Relaxed structures: Y2ScGaN4

One point defect at a time was put into Y2ScGaN4: Y-on-Sc antisite; Sc-on-Ga antisite; Y interstitial. The perfect cell has 32 atoms. Its lattice was held, and the atoms relaxed.

Y2ScGaN4 (C2/m), relaxed in r2SCAN+SOC:
{"group": "C2/m", "cell": {"a": 10.749, "b": 3.268, "c": 5.794, "beta": 98.48}, "sites": [["Ga", "2c", 0, 0, 0.5], ["N", "4i", 0.1122, 0.5, 0.3788], ["N", "4i", 0.1212, 0, 0.8842], ["Sc", "2b", 0, 0.5, 0], ["Y", "4i", 0.2493, 0.5, 0.7478]]}

A neutral Y-on-Sc antisite in Y2ScGaN4 (C2/m), 32-atom cell, relaxed in r2SCAN:
{"group": "P-1", "cell": {"a": 7.275, "b": 7.479, "c": 8.62, "alpha": 91.79, "beta": 113.96, "gamma": 107.41}, "sites": [["Ga", "2i", 0.2469, 0.8973, 0.3638], ["Ga", "2i", 0.255, 0.3548, 0.8874], ["N", "2i", 0.0555, 0.7285, 0.1017], ["N", "2i", 0.0569, 0.2185, 0.6111], ["N", "2i", 0.1902, 0.1517, 0.2754], ["N", "2i", 0.194, 0.6721, 0.7793], ["N", "2i", 0.3098, 0.0992, 0.9752], ["N", "2i", 0.3206, 0.5849, 0.4786], ["N", "2i", 0.4396, 0.5231, 0.1422], ["N", "2i", 0.4479, 0.0221, 0.6463], ["Sc", "1a", 0, 0, 0], ["Sc", "2i", 0.4976, 0.7483, 0.7482], ["Y", "1g", 0, 0.5, 0.5], ["Y", "2i", 0.1242, 0.439, 0.1876], ["Y", "2i", 0.1277, 0.9396, 0.6849], ["Y", "2i", 0.3728, 0.8109, 0.062], ["Y", "2i", 0.3801, 0.3107, 0.5665]]}

A neutral Y-on-Sc antisite in Y2ScGaN4 (C2/m), 32-atom cell, relaxed in PBEsol:
{"group": "P-1", "cell": {"a": 7.231, "b": 7.432, "c": 8.565, "alpha": 91.85, "beta": 113.87, "gamma": 107.32}, "sites": [["Ga", "2i", 0.2475, 0.8931, 0.3666], ["Ga", "2i", 0.2547, 0.3598, 0.8845], ["N", "2i", 0.056, 0.7282, 0.1021], ["N", "2i", 0.0571, 0.2186, 0.6093], ["N", "2i", 0.1897, 0.1538, 0.2743], ["N", "2i", 0.1945, 0.6699, 0.7802], ["N", "2i", 0.31, 0.0972, 0.9759], ["N", "2i", 0.3205, 0.5864, 0.4782], ["N", "2i", 0.4413, 0.5236, 0.1438], ["N", "2i", 0.4459, 0.0213, 0.6459], ["Sc", "1a", 0, 0, 0], ["Sc", "2i", 0.4988, 0.7487, 0.7493], ["Y", "1g", 0, 0.5, 0.5], ["Y", "2i", 0.125, 0.4383, 0.1865], ["Y", "2i", 0.1272, 0.9394, 0.686], ["Y", "2i", 0.3736, 0.8119, 0.0633], ["Y", "2i", 0.3787, 0.3103, 0.5655]]}

A neutral Y-on-Sc antisite in Y2ScGaN4 (C2/m), 32-atom cell, relaxed in r2SCAN+SOC:
{"group": "P-1", "cell": {"a": 7.274, "b": 7.479, "c": 8.62, "alpha": 91.79, "beta": 113.96, "gamma": 107.41}, "sites": [["Ga", "2i", 0.2468, 0.8973, 0.3637], ["Ga", "2i", 0.2549, 0.3548, 0.8874], ["N", "2i", 0.0555, 0.7285, 0.1017], ["N", "2i", 0.057, 0.2185, 0.6111], ["N", "2i", 0.1902, 0.1517, 0.2754], ["N", "2i", 0.194, 0.6721, 0.7793], ["N", "2i", 0.3097, 0.0992, 0.9752], ["N", "2i", 0.3206, 0.5849, 0.4786], ["N", "2i", 0.4395, 0.523, 0.1422], ["N", "2i", 0.4479, 0.0221, 0.6463], ["Sc", "1a", 0, 0, 0], ["Sc", "2i", 0.4976, 0.7483, 0.7482], ["Y", "1g", 0, 0.5, 0.5], ["Y", "2i", 0.1242, 0.439, 0.1876], ["Y", "2i", 0.1277, 0.9396, 0.6849], ["Y", "2i", 0.3728, 0.8109, 0.062], ["Y", "2i", 0.3801, 0.3108, 0.5665]]}

A neutral Sc-on-Ga antisite in Y2ScGaN4 (C2/m), 32-atom cell, relaxed in r2SCAN:
{"group": "P-1", "cell": {"a": 7.275, "b": 7.479, "c": 8.62, "alpha": 91.79, "beta": 113.96, "gamma": 107.41}, "sites": [["Ga", "1b", 0, 0, 0.5], ["Ga", "2i", 0.4956, 0.2677, 0.7362], ["N", "2i", 0.057, 0.2242, 0.0967], ["N", "2i", 0.0614, 0.7171, 0.6026], ["N", "2i", 0.19, 0.1459, 0.7643], ["N", "2i", 0.197, 0.652, 0.2782], ["N", "2i", 0.3077, 0.5984, 0.9755], ["N", "2i", 0.3084, 0.1036, 0.4791], ["N", "2i", 0.4358, 0.0389, 0.1446], ["N", "2i", 0.4421, 0.5263, 0.6512], ["Sc", "1c", 0, 0.5, 0], ["Sc", "2i", 0.2481, 0.3769, 0.3729], ["Sc", "2i", 0.2533, 0.8733, 0.8782], ["Y", "2i", 0.1241, 0.434, 0.6853], ["Y", "2i", 0.1278, 0.9398, 0.1908], ["Y", "2i", 0.3743, 0.3115, 0.0558], ["Y", "2i", 0.3755, 0.8176, 0.5672]]}

A neutral Sc-on-Ga antisite in Y2ScGaN4 (C2/m), 32-atom cell, relaxed in PBEsol:
{"group": "P-1", "cell": {"a": 7.231, "b": 7.432, "c": 8.565, "alpha": 91.85, "beta": 113.87, "gamma": 107.32}, "sites": [["Ga", "1b", 0, 0, 0.5], ["Ga", "2i", 0.4997, 0.2514, 0.7473], ["N", "2i", 0.0573, 0.2248, 0.0972], ["N", "2i", 0.0613, 0.7166, 0.6027], ["N", "2i", 0.1927, 0.1454, 0.7688], ["N", "2i", 0.1931, 0.6523, 0.2762], ["N", "2i", 0.3066, 0.1024, 0.4793], ["N", "2i", 0.3088, 0.5994, 0.9755], ["N", "2i", 0.4368, 0.0327, 0.1469], ["N", "2i", 0.4417, 0.5323, 0.649], ["Sc", "1c", 0, 0.5, 0], ["Sc", "2i", 0.2505, 0.3789, 0.3744], ["Sc", "2i", 0.2507, 0.8723, 0.8763], ["Y", "2i", 0.1255, 0.9396, 0.1912], ["Y", "2i", 0.1263, 0.4338, 0.6855], ["Y", "2i", 0.3751, 0.3118, 0.0594], ["Y", "2i", 0.3756, 0.8155, 0.5643]]}

A neutral Sc-on-Ga antisite in Y2ScGaN4 (C2/m), 32-atom cell, relaxed in r2SCAN+SOC:
{"group": "P-1", "cell": {"a": 7.274, "b": 7.479, "c": 8.62, "alpha": 91.79, "beta": 113.96, "gamma": 107.41}, "sites": [["Ga", "1b", 0, 0, 0.5], ["Ga", "2i", 0.4955, 0.2697, 0.7349], ["N", "2i", 0.0568, 0.2242, 0.0966], ["N", "2i", 0.0614, 0.7171, 0.6028], ["N", "2i", 0.1895, 0.1459, 0.7639], ["N", "2i", 0.1972, 0.6518, 0.2784], ["N", "2i", 0.3074, 0.5981, 0.9752], ["N", "2i", 0.3087, 0.1038, 0.4789], ["N", "2i", 0.4356, 0.0397, 0.1442], ["N", "2i", 0.4422, 0.5258, 0.6513], ["Sc", "1c", 0, 0.5, 0], ["Sc", "2i", 0.2478, 0.3766, 0.3726], ["Sc", "2i", 0.2535, 0.8732, 0.8785], ["Y", "2i", 0.1239, 0.434, 0.6853], ["Y", "2i", 0.128, 0.9399, 0.1908], ["Y", "2i", 0.3742, 0.3113, 0.0552], ["Y", "2i", 0.3755, 0.8178, 0.5676]]}

A neutral Y interstitial in Y2ScGaN4 (C2/m), 32-atom cell, relaxed in r2SCAN:
33
Lattice="-5.3742 -4.9027 -0.0584 -4.4572 1.6342 -5.779 6.2912 -1.6342 -5.6623" pbc="T T T"
Y -0.984 -1.523 -9.959
N -2.635 -3.184 -9.111
Ga 1.419 -2.509 -8.887
Ga -3.838 -4.701 -8.282
Ga -3.815 -1.717 -8.327
N -0.343 -4.905 -7.831
N -5.197 -3.24 -7.844
N 0.125 -1.439 -7.85
Y -1.43 -3.215 -7.082
Y 3.811 -1.672 -7.121
Y -1.489 0.098 -7.116
N -3.021 -4.904 -6.427
N -8.25 -3.103 -6.374
N -3.014 -1.544 -6.447
N 2.384 -3.398 -6.121
Sc 0.999 -1.738 -5.762
Sc -4.332 0.276 -5.771
Sc -4.308 -3.322 -5.665
Sc 0.96 -4.819 -5.232
N 4.924 -1.593 -5.064
N -0.431 -3.212 -4.999
N -5.667 -1.485 -4.97
N -0.404 -0.03 -4.986
Y -1.878 -4.902 -4.261
Y -7.249 -3.18 -4.263
Y -2.074 -1.611 -4.315
N -3.32 -3.354 -3.852
N -3.507 0.325 -3.721
N 1.91 -1.7 -3.521
Ga 0.382 -0.67 -3.324
Y -4.591 -3.223 -2.197
N -0.783 -1.66 -2.201
Y -2.058 -3.224 -1.22

A neutral Y interstitial in Y2ScGaN4 (C2/m), 32-atom cell, relaxed in PBEsol:
33
Lattice="-5.3357 -4.8802 -0.0577 -4.425 1.6267 -5.7455 6.2465 -1.6267 -5.63" pbc="T T T"
Y -0.981 -1.522 -9.905
N -2.589 -3.176 -9.067
Ga 1.397 -2.502 -8.851
Ga -3.804 -4.684 -8.251
Ga -3.784 -1.693 -8.314
N -0.334 -4.882 -7.783
N -5.158 -3.23 -7.804
N 0.116 -1.453 -7.799
Y 3.787 -1.665 -7.073
Y -1.476 0.093 -7.075
Y -1.426 -3.2 -7.034
N -2.994 -4.882 -6.378
N -2.995 -1.539 -6.403
N -8.193 -3.092 -6.34
N 2.361 -3.369 -6.1
Sc 0.988 -1.725 -5.726
Sc -4.3 0.268 -5.742
Sc -4.281 -3.302 -5.642
Sc 0.946 -4.801 -5.194
N 4.895 -1.587 -5.015
N -0.41 -0.03 -4.979
N -0.43 -3.201 -4.944
N -5.628 -1.482 -4.949
Y -2.055 -1.604 -4.289
Y -1.88 -4.884 -4.232
Y -7.186 -3.169 -4.243
N -3.318 -3.336 -3.814
N -3.467 0.309 -3.69
N 1.892 -1.698 -3.506
Ga 0.381 -0.633 -3.313
N -0.776 -1.629 -2.178
Y -4.548 -3.199 -2.145
Y -2.029 -3.211 -1.228

A neutral Y interstitial in Y2ScGaN4 (C2/m), 32-atom cell, relaxed in r2SCAN+SOC:
33
Lattice="-5.374 -4.9023 -0.0586 -4.4573 1.6341 -5.7793 6.2908 -1.6341 -5.6621" pbc="T T T"
Y -0.984 -1.523 -9.959
N -2.635 -3.183 -9.111
Ga 1.419 -2.509 -8.888
Ga -3.838 -4.701 -8.282
Ga -3.815 -1.718 -8.326
N 0.125 -1.438 -7.85
N -0.345 -4.904 -7.832
N -5.197 -3.239 -7.844
Y -1.43 -3.214 -7.083
Y 3.811 -1.672 -7.121
Y -1.489 0.098 -7.116
N -3.021 -4.903 -6.428
N -8.25 -3.103 -6.375
N -3.015 -1.544 -6.447
N 2.384 -3.398 -6.121
Sc 0.999 -1.738 -5.762
Sc -4.332 0.277 -5.771
Sc -4.309 -3.322 -5.665
Sc 0.96 -4.818 -5.232
N 4.924 -1.593 -5.064
N -0.432 -3.211 -5
N -5.667 -1.485 -4.97
N -0.404 -0.03 -4.986
Y -1.878 -4.902 -4.261
Y -7.249 -3.179 -4.264
Y -2.074 -1.611 -4.315
N -3.32 -3.354 -3.852
N -3.507 0.325 -3.721
N 1.91 -1.7 -3.521
Ga 0.382 -0.671 -3.325
Y -4.592 -3.223 -2.198
N -0.783 -1.661 -2.202
Y -2.059 -3.223 -1.22
